Relaxed structures: CeCr2CSi2

One point defect at a time was put into CeCr2CSi2: C-on-Si antisite; Cr-on-Si antisite; Cr vacancy. The perfect cell has 24 atoms. Its lattice was held, and the atoms relaxed.

CeCr2CSi2 (P4/mmm), relaxed in r2SCAN:
{"group": "P4/mmm", "cell": {"a": 3.97, "c": 5.245}, "sites": [["C", "1b", 0, 0, 0.5], ["Ce", "1a", 0, 0, 0], ["Cr", "2e", 0, 0.5, 0.5], ["Si", "2h", 0.5, 0.5, 0.2294]]}

A neutral C-on-Si antisite in CeCr2CSi2 (P4/mmm), 24-atom cell, relaxed in r2SCAN:
{"group": "I4mm", "cell": {"a": 7.94, "c": 10.491}, "sites": [["C", "2a", 0, 0, 0.4364], ["C", "8c", 0.2492, 0.2492, 0.9975], ["Ce", "8c", 0.246, 0.246, 0.2472], ["Cr", "8d", 0, 0.2416, 0.4948], ["Cr", "8d", 0, 0.2521, 0.9958], ["Si", "2a", 0, 0, 0.1302], ["Si", "2a", 0, 0, 0.6428], ["Si", "2a", 0, 0, 0.8665], ["Si", "4b", 0, 0.5, 0.1311], ["Si", "4b", 0, 0.5, 0.3602]]}

A neutral C-on-Si antisite in CeCr2CSi2 (P4/mmm), 24-atom cell, relaxed in PBEsol:
{"group": "I4mm", "cell": {"a": 7.882, "c": 10.42}, "sites": [["C", "2a", 0, 0, 0.4328], ["C", "8c", 0.249, 0.249, 0.998], ["Ce", "8c", 0.2464, 0.2464, 0.2476], ["Cr", "8d", 0, 0.2413, 0.4938], ["Cr", "8d", 0, 0.2515, 0.9964], ["Si", "2a", 0, 0, 0.1335], ["Si", "2a", 0, 0, 0.6414], ["Si", "2a", 0, 0, 0.866], ["Si", "4b", 0, 0.5, 0.1312], ["Si", "4b", 0, 0.5, 0.3605]]}

A neutral Cr-on-Si antisite in CeCr2CSi2 (P4/mmm), 24-atom cell, relaxed in r2SCAN:
{"group": "I4mm", "cell": {"a": 7.94, "c": 10.491}, "sites": [["C", "8c", 0.2493, 0.2493, 0.9994], ["Ce", "8c", 0.2488, 0.2488, 0.7482], ["Cr", "2a", 0, 0, 0.3844], ["Cr", "8d", 0, 0.2495, 0.9995], ["Cr", "8d", 0, 0.2521, 0.4973], ["Si", "2a", 0, 0, 0.1464], ["Si", "2a", 0, 0, 0.6347], ["Si", "2a", 0, 0, 0.8637], ["Si", "4b", 0, 0.5, 0.1341], ["Si", "4b", 0, 0.5, 0.3622]]}

A neutral Cr-on-Si antisite in CeCr2CSi2 (P4/mmm), 24-atom cell, relaxed in PBEsol:
{"group": "I4mm", "cell": {"a": 7.882, "c": 10.42}, "sites": [["C", "8c", 0.2493, 0.2493, 0.9996], ["Ce", "8c", 0.249, 0.249, 0.7484], ["Cr", "2a", 0, 0, 0.383], ["Cr", "8d", 0, 0.2495, 0.9994], ["Cr", "8d", 0, 0.2524, 0.4978], ["Si", "2a", 0, 0, 0.1456], ["Si", "2a", 0, 0, 0.6344], ["Si", "2a", 0, 0, 0.8637], ["Si", "4b", 0, 0.5, 0.1342], ["Si", "4b", 0, 0.5, 0.3621]]}

A neutral Cr vacancy in CeCr2CSi2 (P4/mmm), 24-atom cell, relaxed in r2SCAN:
{"group": "Immm", "cell": {"a": 7.94, "b": 7.94, "c": 10.491}, "sites": [["C", "4e", 0.2469, 0.5, 0.5], ["C", "4f", 0.2497, 0, 0.5], ["Ce", "8m", 0.2466, 0.5, 0.2506], ["Cr", "2b", 0, 0.5, 0.5], ["Cr", "2c", 0, 0, 0.5], ["Cr", "2d", 0, 0.5, 0], ["Cr", "8n", 0.2445, 0.2548, 0.5], ["Si", "8l", 0, 0.2355, 0.1267], ["Si", "8l", 0, 0.2483, 0.3613]]}

A neutral Cr vacancy in CeCr2CSi2 (P4/mmm), 24-atom cell, relaxed in PBEsol:
{"group": "Immm", "cell": {"a": 7.882, "b": 7.882, "c": 10.42}, "sites": [["C", "4e", 0.2489, 0.5, 0.5], ["C", "4f", 0.2496, 0, 0.5], ["Ce", "8m", 0.2457, 0.5, 0.2502], ["Cr", "2b", 0, 0.5, 0.5], ["Cr", "2c", 0, 0, 0.5], ["Cr", "2d", 0, 0.5, 0], ["Cr", "8n", 0.2445, 0.2539, 0.5], ["Si", "8l", 0, 0.2323, 0.1262], ["Si", "8l", 0, 0.2483, 0.361]]}
